Computed properties of HfSn3S7Se (P3m1)

The starting structure is that of SnS2 (P-3m1), with 1/8 of the S replaced by Se and 1/4 of the Sn replaced by Hf in one ordered arrangement.

We optimised the atoms and lattice with plane-wave PBE+D3(BJ) in VASP, keeping the symmetry. We then ran the hybrid HSE06@PBE (GPAW) on the result. For comparison we relaxed it with the machine-learned potential SevenNet-0+D3(BJ).

Computing times, on virtual CPUs of a shared server
Method | k-points | One run
PBE+D3(BJ) (VASP) | 8×8×1 | not given
GLLB-SC (GPAW) | 8×8×1 | 4.8 min on 2 CPUs
HSE06@PBE (GPAW) | 4×4×1 | 2.5 min on 4 CPUs
SevenNet-0+D3(BJ) | n/a | under 1 s on 1 CPU
One run is the wall time to compute the 12-atom cell from scratch, at fixed geometry with those k-points, plus any analysis of its bands, orbitals and charges, which differs between methods.

The formation energy's elemental references include the S8 molecule.

Method | Band gap (eV) | Formation energy (eV/atom) | Volume per atom (Å³) | Bulk modulus (GPa)
PBE+D3(BJ) | 0.66 | −0.793 | 22.67 | n/a
HSE06@PBE | 1.40 | n/a | n/a | n/a
SevenNet-0+D3(BJ) | n/a | −0.807 | 22.42 | 33

In PBE+D3(BJ) the gap is indirect; the valence edge is mainly Se p; the conduction edge is mainly Hf d, Sn s and S p.

At 0 K, SevenNet-0+D3(BJ) finds no imaginary vibration in a supercell of 48 atoms.

Trigonal, P3m1 (No. 156), with a = 3.670 Å, c = 23.328 Å
S 1c (2/3, 1/3, 0.0628), 1b (1/3, 2/3, 0.1851), 1c (2/3, 1/3, 0.3117), 1b (1/3, 2/3, 0.4334), 1c (2/3, 1/3, 0.5602), 1c (2/3, 1/3, 0.8189), 1b (1/3, 2/3, 0.9409)
Se 1b (1/3, 2/3, 0.6849)
Sn 1a (0, 0, 0.2484), 1a (0, 0, 0.4967), 1a (0, 0, 0.7553)
Hf 1a (0, 0, 0.0018)